Relaxed structures: YHf4Mn5

In YHf4Mn5, every Hf atom was replaced by Sc, Ti, Zr or Ta. Each began in the structure of YHf4Mn5, and the atoms and the lattice relaxed within its symmetry.

YHf4Mn5 (P4/mmm), spin-polarized, relaxed in PBEsol (GPAW):
{"group": "P4/mmm", "cell": {"a": 3.172, "c": 16.003}, "sites": [["Hf", "2g", 0, 0, 0.209], ["Hf", "2g", 0, 0, 0.4035], ["Mn", "1d", 0.5, 0.5, 0.5], ["Mn", "2h", 0.5, 0.5, 0.1183], ["Mn", "2h", 0.5, 0.5, 0.3051], ["Y", "1a", 0, 0, 0]]}

YTa4Mn5 (P4/mmm), held on the lattice of YHf4Mn5, spin-polarized, relaxed in PBEsol (GPAW):
{"group": "P4/mmm", "cell": {"a": 3.172, "c": 16.003}, "sites": [["Mn", "1d", 0.5, 0.5, 0.5], ["Mn", "2h", 0.5, 0.5, 0.1286], ["Mn", "2h", 0.5, 0.5, 0.3121], ["Ta", "2g", 0, 0, 0.2116], ["Ta", "2g", 0, 0, 0.4043], ["Y", "1a", 0, 0, 0]]}
